Crystal record: Ga2SbNAs2 (P3m1)

This crystal was modelled from Ga2AlNP2 (P3m1; itself made from GaP by substitution) by replacing P by As, then replacing Al by Sb.

How was it computed?
VASP relaxed the cell in r2SCAN, with PBE PAW potentials (N, Ga_d, As, Sb), a 520 eV cutoff, Gaussian smearing of 0.1 eV. That geometry also served for the hybrid HSE06 (VASP). A copy was also relaxed with PBEsol (VASP).

Computing times, on virtual CPUs of a shared AMD EPYC server
Method | k-points | One run
r2SCAN (VASP) | 10×10×2 | 4.4 min on 2 CPUs
PBEsol (VASP) | 10×10×2 | 2.1 min on 2 CPUs
r2SCAN+D4 (VASP) | 10×10×2 | 28 min on 2 CPUs
HSE06 (VASP) | 10×10×2 | 32 min on 16 CPUs
HSEsol (VASP) | 10×10×2 | 30 min on 16 CPUs
One run is the wall time to compute the 12-atom cell from scratch, at fixed geometry with those k-points, plus any analysis of its bands, orbitals and charges, which differs between methods. HSE06 (VASP) takes its exact exchange from every second k-point along each axis. HSEsol (VASP) takes its exact exchange from every second k-point along each axis.

An atom moved by 1.0 Å as the cell relaxed, so its bonds may not be those that it was built with. The cell's proportions changed by 48% as it relaxed. A machine-learned potential finds that this structure, once disturbed, distorts and gains at least 122 meV per atom. HSE06 tends to make a metal's bands too wide and its moments too large, so a GGA is often nearer to measurement. The density of states is a broadened average over interpolated bands, and can be 20% or more from the value at the Fermi level itself.

Where are the atoms?
The crystal is trigonal (P3m1). Its primitive cell in extended XYZ format, in Å:
12
Lattice="3.381 0 0 -1.6905 2.928 0 0 0 24.319" pbc="T T T"
N 0 1.952 3.295
N 0 1.952 19.091
Sb 0 1.952 1.082
Sb 1.69 0.976 13.255
As 1.69 0.976 6.343
As 1.69 0.976 15.877
As 0 1.952 10.101
As 1.69 0.976 22.21
Ga 1.69 0.976 3.841
Ga 0 1.952 7.721
Ga 1.69 0.976 19.779
Ga 0 1.952 17.191

What is known of its stability?
In r2SCAN it is unstable against its elements.

What does the calculation predict?
Property | Method and value
Formation energy (eV/atom) | r2SCAN gives 0.090, PBEsol gives 0.079
Volume per atom (Å³) | r2SCAN gives 20.06, PBEsol gives 18.92
Density of states within 0.4 eV of E_F (states/eV per atom) | r2SCAN gives 0.27, HSE06 gives 0.22, PBEsol gives 0.34

It has no band gap in r2SCAN. It has none in HSE06 or HSEsol either. VdW-DF2 in the program VASP disagrees on the volume per atom, giving 23.13 Å³. The machine-learned potential PET-OMat-S has no result, as it relaxes the crystal to another structure.